Relaxed structures: InAl3P4

In InAl3P4, every In atom was replaced by Sb, Au or Tl. Each began in the structure of InAl3P4, and the atoms and the lattice relaxed within its symmetry.

InAl3P4 (P3m1), relaxed in SG4 (VASP):
{"group": "P3m1", "cell": {"a": 3.919, "c": 12.893}, "sites": [["Al", "1a", 0, 0, 0.25], ["Al", "1c", "2/3", "1/3", 0.0072], ["Al", "1c", "2/3", "1/3", 0.492], ["In", "1a", 0, 0, 0.7523], ["P", "1a", 0, 0, 0.4338], ["P", "1a", 0, 0, 0.949], ["P", "1c", "2/3", "1/3", 0.1911], ["P", "1c", "2/3", "1/3", 0.6746]]}

InAl3P4 (P3m1), relaxed in WC (GPAW):
{"group": "P3m1", "cell": {"a": 3.93, "c": 12.935}, "sites": [["Al", "1a", 0, 0, 0.25], ["Al", "1c", "2/3", "1/3", 0.0069], ["Al", "1c", "2/3", "1/3", 0.4925], ["In", "1a", 0, 0, 0.7522], ["P", "1a", 0, 0, 0.4339], ["P", "1a", 0, 0, 0.9485], ["P", "1c", "2/3", "1/3", 0.1909], ["P", "1c", "2/3", "1/3", 0.6751]]}

InAl3P4 (P3m1), relaxed in B1WC (VASP):
{"group": "P3m1", "cell": {"a": 3.914, "c": 12.887}, "sites": [["Al", "1a", 0, 0, 0.2501], ["Al", "1c", "2/3", "1/3", 0.007], ["Al", "1c", "2/3", "1/3", 0.4925], ["In", "1a", 0, 0, 0.7521], ["P", "1a", 0, 0, 0.4339], ["P", "1a", 0, 0, 0.9485], ["P", "1c", "2/3", "1/3", 0.1909], ["P", "1c", "2/3", "1/3", 0.6751]]}

InAl3P4 (P3m1), relaxed in HSE06 (our DFT code):
{"group": "P3m1", "cell": {"a": 3.936, "c": 12.956}, "sites": [["Al", "1a", 0, 0, 0.2501], ["Al", "1c", "2/3", "1/3", 0.0073], ["Al", "1c", "2/3", "1/3", 0.4923], ["In", "1a", 0, 0, 0.7518], ["P", "1a", 0, 0, 0.4338], ["P", "1a", 0, 0, 0.9488], ["P", "1c", "2/3", "1/3", 0.191], ["P", "1c", "2/3", "1/3", 0.6748]]}

InAl3P4 (P3m1), relaxed in LDA (CP2K):
{"group": "P3m1", "cell": {"a": 3.899, "c": 12.856}, "sites": [["Al", "1a", 0, 0, 0.2501], ["Al", "1c", "2/3", "1/3", 0.007], ["Al", "1c", "2/3", "1/3", 0.4924], ["In", "1a", 0, 0, 0.7524], ["P", "1a", 0, 0, 0.4338], ["P", "1a", 0, 0, 0.9488], ["P", "1c", "2/3", "1/3", 0.1908], ["P", "1c", "2/3", "1/3", 0.6747]]}

SbAl3P4 (P3m1), unstable to distortion according to a learned potential, relaxed in PBEsol (our DFT code):
{"group": "P3m1", "cell": {"a": 3.882, "c": 13.85}, "sites": [["Al", "1a", 0, 0, 0.2509], ["Al", "1c", "2/3", "1/3", 0.0238], ["Al", "1c", "2/3", "1/3", 0.4777], ["P", "1a", 0, 0, 0.4259], ["P", "1a", 0, 0, 0.9705], ["P", "1c", "2/3", "1/3", 0.1984], ["P", "1c", "2/3", "1/3", 0.6522], ["Sb", "1a", 0, 0, 0.7506]]}

SbAl3P4 (P3m1), unstable to distortion according to a learned potential, relaxed in SG4 (VASP):
{"group": "P3m1", "cell": {"a": 3.867, "c": 13.803}, "sites": [["Al", "1a", 0, 0, 0.2508], ["Al", "1c", "2/3", "1/3", 0.0239], ["Al", "1c", "2/3", "1/3", 0.4776], ["P", "1a", 0, 0, 0.4257], ["P", "1a", 0, 0, 0.97], ["P", "1c", "2/3", "1/3", 0.1983], ["P", "1c", "2/3", "1/3", 0.652], ["Sb", "1a", 0, 0, 0.7516]]}

SbAl3P4 (P3m1), unstable to distortion according to a learned potential, relaxed in WC (GPAW):
{"group": "P3m1", "cell": {"a": 3.882, "c": 13.855}, "sites": [["Al", "1a", 0, 0, 0.2509], ["Al", "1c", "2/3", "1/3", 0.0236], ["Al", "1c", "2/3", "1/3", 0.4779], ["P", "1a", 0, 0, 0.4258], ["P", "1a", 0, 0, 0.9703], ["P", "1c", "2/3", "1/3", 0.1982], ["P", "1c", "2/3", "1/3", 0.6524], ["Sb", "1a", 0, 0, 0.751]]}

SbAl3P4 (P3m1), unstable to distortion according to a learned potential, relaxed in HSE06 (our DFT code):
{"group": "P3m1", "cell": {"a": 3.889, "c": 13.941}, "sites": [["Al", "1a", 0, 0, 0.2508], ["Al", "1c", "2/3", "1/3", 0.0251], ["Al", "1c", "2/3", "1/3", 0.4763], ["P", "1a", 0, 0, 0.4261], ["P", "1a", 0, 0, 0.9729], ["P", "1c", "2/3", "1/3", 0.1999], ["P", "1c", "2/3", "1/3", 0.6509], ["Sb", "1a", 0, 0, 0.7479]]}

AuAl3P4 (P3m1), relaxed in PBEsol (our DFT code):
{"group": "P3m1", "cell": {"a": 3.831, "c": 12.906}, "sites": [["Al", "1a", 0, 0, 0.2499], ["Al", "1c", "2/3", "1/3", 0.0031], ["Al", "1c", "2/3", "1/3", 0.4965], ["Au", "1a", 0, 0, 0.7538], ["P", "1a", 0, 0, 0.435], ["P", "1a", 0, 0, 0.9413], ["P", "1c", "2/3", "1/3", 0.1885], ["P", "1c", "2/3", "1/3", 0.6819]]}

AuAl3P4 (P3m1), relaxed in SG4 (VASP):
{"group": "P3m1", "cell": {"a": 3.816, "c": 12.885}, "sites": [["Al", "1a", 0, 0, 0.25], ["Al", "1c", "2/3", "1/3", 0.0035], ["Al", "1c", "2/3", "1/3", 0.4963], ["Au", "1a", 0, 0, 0.7542], ["P", "1a", 0, 0, 0.4348], ["P", "1a", 0, 0, 0.9413], ["P", "1c", "2/3", "1/3", 0.1885], ["P", "1c", "2/3", "1/3", 0.6814]]}

AuAl3P4 (P3m1), relaxed in WC (GPAW):
{"group": "P3m1", "cell": {"a": 3.831, "c": 12.971}, "sites": [["Al", "1a", 0, 0, 0.25], ["Al", "1c", "2/3", "1/3", 0.004], ["Al", "1c", "2/3", "1/3", 0.4956], ["Au", "1a", 0, 0, 0.7549], ["P", "1a", 0, 0, 0.4344], ["P", "1a", 0, 0, 0.9423], ["P", "1c", "2/3", "1/3", 0.1887], ["P", "1c", "2/3", "1/3", 0.6801]]}

AuAl3P4 (P3m1), relaxed in HSE06 (our DFT code):
{"group": "P3m1", "cell": {"a": 3.819, "c": 13.073}, "sites": [["Al", "1a", 0, 0, 0.2498], ["Al", "1c", "2/3", "1/3", 0.0054], ["Al", "1c", "2/3", "1/3", 0.4941], ["Au", "1a", 0, 0, 0.7569], ["P", "1a", 0, 0, 0.4334], ["P", "1a", 0, 0, 0.9434], ["P", "1c", "2/3", "1/3", 0.1892], ["P", "1c", "2/3", "1/3", 0.6777]]}

TlAl3P4 (P3m1), relaxed in PBEsol (our DFT code):
{"group": "P3m1", "cell": {"a": 3.946, "c": 13.005}, "sites": [["Al", "1a", 0, 0, 0.2499], ["Al", "1c", "2/3", "1/3", 0.0087], ["Al", "1c", "2/3", "1/3", 0.4901], ["P", "1a", 0, 0, 0.4327], ["P", "1a", 0, 0, 0.9518], ["P", "1c", "2/3", "1/3", 0.1917], ["P", "1c", "2/3", "1/3", 0.6714], ["Tl", "1a", 0, 0, 0.7536]]}

TlAl3P4 (P3m1), relaxed in SG4 (VASP):
{"group": "P3m1", "cell": {"a": 3.935, "c": 12.964}, "sites": [["Al", "1a", 0, 0, 0.2499], ["Al", "1c", "2/3", "1/3", 0.0089], ["Al", "1c", "2/3", "1/3", 0.4898], ["P", "1a", 0, 0, 0.4327], ["P", "1a", 0, 0, 0.9521], ["P", "1c", "2/3", "1/3", 0.1919], ["P", "1c", "2/3", "1/3", 0.6711], ["Tl", "1a", 0, 0, 0.7537]]}

TlAl3P4 (P3m1), relaxed in WC (GPAW):
{"group": "P3m1", "cell": {"a": 3.947, "c": 13.009}, "sites": [["Al", "1a", 0, 0, 0.25], ["Al", "1c", "2/3", "1/3", 0.0086], ["Al", "1c", "2/3", "1/3", 0.4903], ["P", "1a", 0, 0, 0.4328], ["P", "1a", 0, 0, 0.9516], ["P", "1c", "2/3", "1/3", 0.1916], ["P", "1c", "2/3", "1/3", 0.6716], ["Tl", "1a", 0, 0, 0.7536]]}

TlAl3P4 (P3m1), relaxed in B1WC (VASP):
{"group": "P3m1", "cell": {"a": 3.929, "c": 12.951}, "sites": [["Al", "1a", 0, 0, 0.25], ["Al", "1c", "2/3", "1/3", 0.0085], ["Al", "1c", "2/3", "1/3", 0.4905], ["P", "1a", 0, 0, 0.4329], ["P", "1a", 0, 0, 0.9513], ["P", "1c", "2/3", "1/3", 0.1915], ["P", "1c", "2/3", "1/3", 0.6719], ["Tl", "1a", 0, 0, 0.7534]]}

TlAl3P4 (P3m1), relaxed in HSE06 (our DFT code):
{"group": "P3m1", "cell": {"a": 3.952, "c": 13.021}, "sites": [["Al", "1a", 0, 0, 0.2501], ["Al", "1c", "2/3", "1/3", 0.0088], ["Al", "1c", "2/3", "1/3", 0.4904], ["P", "1a", 0, 0, 0.4328], ["P", "1a", 0, 0, 0.9516], ["P", "1c", "2/3", "1/3", 0.1916], ["P", "1c", "2/3", "1/3", 0.6717], ["Tl", "1a", 0, 0, 0.7531]]}

TlAl3P4 (P3m1), relaxed in LDA (CP2K):
{"group": "P3m1", "cell": {"a": 3.917, "c": 12.93}, "sites": [["Al", "1a", 0, 0, 0.25], ["Al", "1c", "2/3", "1/3", 0.0086], ["Al", "1c", "2/3", "1/3", 0.4901], ["P", "1a", 0, 0, 0.4326], ["P", "1a", 0, 0, 0.9521], ["P", "1c", "2/3", "1/3", 0.1915], ["P", "1c", "2/3", "1/3", 0.671], ["Tl", "1a", 0, 0, 0.754]]}
